Relaxed structures: TiTaW2

The amount of Hf in TiTaW2 was varied, by putting it in place of one Ti atom (next to 6 Ta and 8 W) in cells of 36 and 24 atoms. In each cell the atoms and the lattice relaxed.

Hf substituting for Ti (next to 6 Ta and 8 W) in TiTaW2 (P-3m1), 11.1% Hf, relaxed in r2SCAN (VASP):
{"group": "P-31m", "cell": {"a": 7.881, "c": 11.126}, "sites": [["Hf", "1b", 0, 0, 0.5], ["Ta", "1a", 0, 0, 0], ["Ta", "2c", "1/3", "2/3", 0], ["Ta", "6k", 0, 0.3343, 0.3368], ["Ti", "2d", "1/3", "2/3", 0.5], ["Ti", "6k", 0, 0.334, 0.0798], ["W", "2e", 0, 0, 0.2417], ["W", "4h", "1/3", "2/3", 0.2436], ["W", "6k", 0, 0.3337, 0.829], ["W", "6k", 0, 0.3371, 0.5883]]}

Hf substituting for Ti (next to 6 Ta and 8 W) in TiTaW2 (P-3m1), 11.1% Hf, relaxed in PBEsol (Quantum ESPRESSO):
{"group": "P-31m", "cell": {"a": 7.813, "c": 11.043}, "sites": [["Hf", "1b", 0, 0, 0.5], ["Ta", "1a", 0, 0, 0], ["Ta", "2c", "1/3", "2/3", 0], ["Ta", "6k", 0, 0.3342, 0.3359], ["Ti", "2d", "1/3", "2/3", 0.5], ["Ti", "6k", 0, 0.334, 0.08], ["W", "2e", 0, 0, 0.2418], ["W", "4h", "1/3", "2/3", 0.2439], ["W", "6k", 0, 0.3337, 0.8299], ["W", "6k", 0, 0.3374, 0.5879]]}

Hf substituting for Ti (next to 6 Ta and 8 W) in TiTaW2 (P-3m1), 16.7% Hf, relaxed in r2SCAN (VASP):
{"group": "P-3m1", "cell": {"a": 4.549, "c": 22.329}, "sites": [["Hf", "1a", 0, 0, 0], ["Ta", "2c", 0, 0, 0.2525], ["Ta", "2d", "1/3", "2/3", 0.4197], ["Ta", "2d", "1/3", "2/3", 0.9165], ["Ti", "1b", 0, 0, 0.5], ["Ti", "2d", "1/3", "2/3", 0.2915], ["Ti", "2d", "1/3", "2/3", 0.788], ["W", "2c", 0, 0, 0.1315], ["W", "2c", 0, 0, 0.3736], ["W", "2d", "1/3", "2/3", 0.0462], ["W", "2d", "1/3", "2/3", 0.1667], ["W", "2d", "1/3", "2/3", 0.5429], ["W", "2d", "1/3", "2/3", 0.6627]]}

Hf substituting for Ti (next to 6 Ta and 8 W) in TiTaW2 (P-3m1), 16.7% Hf, relaxed in PBEsol (Quantum ESPRESSO):
{"group": "P-3m1", "cell": {"a": 4.51, "c": 22.161}, "sites": [["Hf", "1a", 0, 0, 0], ["Ta", "2c", 0, 0, 0.2525], ["Ta", "2d", "1/3", "2/3", 0.4192], ["Ta", "2d", "1/3", "2/3", 0.9159], ["Ti", "1b", 0, 0, 0.5], ["Ti", "2d", "1/3", "2/3", 0.2917], ["Ti", "2d", "1/3", "2/3", 0.788], ["W", "2c", 0, 0, 0.1313], ["W", "2c", 0, 0, 0.3738], ["W", "2d", "1/3", "2/3", 0.046], ["W", "2d", "1/3", "2/3", 0.1672], ["W", "2d", "1/3", "2/3", 0.5428], ["W", "2d", "1/3", "2/3", 0.6633]]}
